Relaxed structures: Ni

Films of Ni with (110) faces were cut to different thicknesses. Each has the bulk's composition, and bare surfaces. The in-plane lattice was held at the bulk's, and all atoms relaxed.

The (110) surface of Ni (Fm-3m), 8.6 Å film, spin-polarized, relaxed in PBEsol:
7
Lattice="2.4489 0 0 0 3.4632 0 0 0 20.3481" pbc="T T F"
Ni 1.224 1.732 6.593
Ni 0 0 7.69
Ni 1.224 1.732 8.96
Ni 0 0 10.174
Ni 1.224 1.732 11.389
Ni 0 0 12.658
Ni 1.224 1.732 13.756

The (110) surface of Ni (Fm-3m), 13.5 Å film, spin-polarized, relaxed in PBEsol:
11
Lattice="2.4489 0 0 0 3.4632 0 0 0 25.2468" pbc="T T F"
Ni 1.224 1.732 6.603
Ni 0 0 7.701
Ni 1.224 1.732 8.957
Ni 0 0 10.185
Ni 1.224 1.732 11.395
Ni 0 0 12.623
Ni 1.224 1.732 13.852
Ni 0 0 15.062
Ni 1.224 1.732 16.29
Ni 0 0 17.546
Ni 1.224 1.732 18.644

The (110) surface of Ni (Fm-3m), 18.4 Å film, spin-polarized, relaxed in PBEsol:
15
Lattice="2.4489 0 0 0 3.4632 0 0 0 30.1455" pbc="T T F"
Ni 1.224 1.732 6.599
Ni 0 0 7.698
Ni 1.224 1.732 8.958
Ni 0 0 10.182
Ni 1.224 1.732 11.394
Ni 0 0 12.627
Ni 1.224 1.732 13.847
Ni 0 0 15.073
Ni 1.224 1.732 16.299
Ni 0 0 17.519
Ni 1.224 1.732 18.751
Ni 0 0 19.964
Ni 1.224 1.732 21.188
Ni 0 0 22.448
Ni 1.224 1.732 23.547
